Relaxed structures: Zr3Al2O

In Zr3Al2O, one O atom in 4 was replaced by N, S or Cl. All runs used one cell of 24 atoms, in which the atoms and the lattice relaxed.

Zr3Al2O (P4132), relaxed in r2SCAN+D3(BJ)-ATM:
{"group": "P4_132", "cell": {"a": 7.345}, "sites": [["Al", "8c", 0.0721, 0.0721, 0.0721], ["O", "4a", 0.125, 0.625, 0.875], ["Zr", "12d", 0.0446, 0.875, 0.7054]]}

Zr3Al2O (P4132), relaxed in HSE06:
{"group": "P4_132", "cell": {"a": 7.349}, "sites": [["Al", "8c", 0.0721, 0.0721, 0.0721], ["O", "4a", 0.125, 0.625, 0.875], ["Zr", "12d", 0.0444, 0.875, 0.7056]]}

N substituting for O in Zr3Al2O (P4132), 1 in 4, relaxed in r2SCAN:
{"group": "R32", "cell": {"a": 10.439, "c": 12.738}, "sites": [["Al", "6c", 0, 0, 0.3033], ["Al", "18f", 0.0486, 0.5968, 0.3991], ["N", "3a", 0, 0, 0], ["O", "9e", 0, 0.2502, 0.5], ["Zr", "9d", 0, 0.4187, 0], ["Zr", "9e", 0, 0.8306, 0.5], ["Zr", "18f", 0.0574, 0.1925, 0.1116]]}

N substituting for O in Zr3Al2O (P4132), 1 in 4, relaxed in PBEsol:
{"group": "R32", "cell": {"a": 10.354, "c": 12.639}, "sites": [["Al", "6c", 0, 0, 0.3042], ["Al", "18f", 0.0479, 0.5955, 0.3988], ["N", "3a", 0, 0, 0], ["O", "9e", 0, 0.25, 0.5], ["Zr", "9d", 0, 0.4182, 0], ["Zr", "9e", 0, 0.8312, 0.5], ["Zr", "18f", 0.0571, 0.1926, 0.1115]]}

N substituting for O in Zr3Al2O (P4132), 1 in 4, relaxed in r2SCAN+D3(BJ)-ATM:
{"group": "R32", "cell": {"a": 10.406, "c": 12.698}, "sites": [["Al", "6c", 0, 0, 0.3034], ["Al", "18f", 0.0485, 0.5967, 0.3991], ["N", "3a", 0, 0, 0], ["O", "9e", 0, 0.2502, 0.5], ["Zr", "9d", 0, 0.4188, 0], ["Zr", "9e", 0, 0.8306, 0.5], ["Zr", "18f", 0.0574, 0.1926, 0.1117]]}

N substituting for O in Zr3Al2O (P4132), 1 in 4, relaxed in HSE06:
{"group": "R32", "cell": {"a": 10.413, "c": 12.708}, "sites": [["Al", "6c", 0, 0, 0.3036], ["Al", "18f", 0.0484, 0.5966, 0.399], ["N", "3a", 0, 0, 0], ["O", "9e", 0, 0.2503, 0.5], ["Zr", "9d", 0, 0.4185, 0], ["Zr", "9e", 0, 0.8308, 0.5], ["Zr", "18f", 0.0572, 0.1926, 0.1115]]}

S substituting for O in Zr3Al2O (P4132), 1 in 4, relaxed in r2SCAN:
{"group": "R32", "cell": {"a": 10.543, "c": 12.969}, "sites": [["Al", "6c", 0, 0, 0.3044], ["Al", "18f", 0.0476, 0.596, 0.399], ["O", "9e", 0, 0.2429, 0.5], ["S", "3a", 0, 0, 0], ["Zr", "9d", 0, 0.4204, 0], ["Zr", "9e", 0, 0.8312, 0.5], ["Zr", "18f", 0.0532, 0.2018, 0.1214]]}

S substituting for O in Zr3Al2O (P4132), 1 in 4, relaxed in PBEsol:
{"group": "R32", "cell": {"a": 10.458, "c": 12.862}, "sites": [["Al", "6c", 0, 0, 0.3052], ["Al", "18f", 0.0464, 0.5945, 0.3985], ["O", "9e", 0, 0.2426, 0.5], ["S", "3a", 0, 0, 0], ["Zr", "9d", 0, 0.4197, 0], ["Zr", "9e", 0, 0.8317, 0.5], ["Zr", "18f", 0.053, 0.2019, 0.1216]]}

S substituting for O in Zr3Al2O (P4132), 1 in 4, relaxed in r2SCAN+D3(BJ)-ATM:
{"group": "R32", "cell": {"a": 10.51, "c": 12.926}, "sites": [["Al", "6c", 0, 0, 0.3045], ["Al", "18f", 0.0474, 0.5958, 0.3989], ["O", "9e", 0, 0.2429, 0.5], ["S", "3a", 0, 0, 0], ["Zr", "9d", 0, 0.4204, 0], ["Zr", "9e", 0, 0.8311, 0.5], ["Zr", "18f", 0.0533, 0.2017, 0.1215]]}

S substituting for O in Zr3Al2O (P4132), 1 in 4, relaxed in HSE06:
{"group": "R32", "cell": {"a": 10.513, "c": 12.933}, "sites": [["Al", "6c", 0, 0, 0.3045], ["Al", "18f", 0.0475, 0.5958, 0.3989], ["O", "9e", 0, 0.243, 0.5], ["S", "3a", 0, 0, 0], ["Zr", "9d", 0, 0.4203, 0], ["Zr", "9e", 0, 0.8314, 0.5], ["Zr", "18f", 0.0535, 0.2019, 0.121]]}

Cl substituting for O in Zr3Al2O (P4132), 1 in 4, relaxed in r2SCAN:
{"group": "R32", "cell": {"a": 10.526, "c": 12.981}, "sites": [["Al", "6c", 0, 0, 0.3041], ["Al", "18f", 0.0474, 0.5958, 0.3989], ["Cl", "3a", 0, 0, 0], ["O", "9e", 0, 0.2432, 0.5], ["Zr", "9d", 0, 0.4208, 0], ["Zr", "9e", 0, 0.8312, 0.5], ["Zr", "18f", 0.0533, 0.2023, 0.1219]]}

Cl substituting for O in Zr3Al2O (P4132), 1 in 4, relaxed in PBEsol:
{"group": "R32", "cell": {"a": 10.441, "c": 12.867}, "sites": [["Al", "6c", 0, 0, 0.305], ["Al", "18f", 0.0464, 0.5943, 0.3984], ["Cl", "3a", 0, 0, 0], ["O", "9e", 0, 0.2432, 0.5], ["Zr", "9d", 0, 0.4201, 0], ["Zr", "9e", 0, 0.8316, 0.5], ["Zr", "18f", 0.0532, 0.2023, 0.1217]]}

Cl substituting for O in Zr3Al2O (P4132), 1 in 4, relaxed in r2SCAN+D3(BJ)-ATM:
{"group": "R32", "cell": {"a": 10.492, "c": 12.938}, "sites": [["Al", "6c", 0, 0, 0.3043], ["Al", "18f", 0.0472, 0.5956, 0.3988], ["Cl", "3a", 0, 0, 0], ["O", "9e", 0, 0.2432, 0.5], ["Zr", "9d", 0, 0.4207, 0], ["Zr", "9e", 0, 0.8311, 0.5], ["Zr", "18f", 0.0534, 0.2022, 0.1219]]}

Cl substituting for O in Zr3Al2O (P4132), 1 in 4, relaxed in HSE06:
{"group": "R32", "cell": {"a": 10.491, "c": 12.95}, "sites": [["Al", "6c", 0, 0, 0.3044], ["Al", "18f", 0.0473, 0.5956, 0.3989], ["Cl", "3a", 0, 0, 0], ["O", "9e", 0, 0.2433, 0.5], ["Zr", "9d", 0, 0.4207, 0], ["Zr", "9e", 0, 0.8314, 0.5], ["Zr", "18f", 0.0535, 0.2022, 0.1215]]}
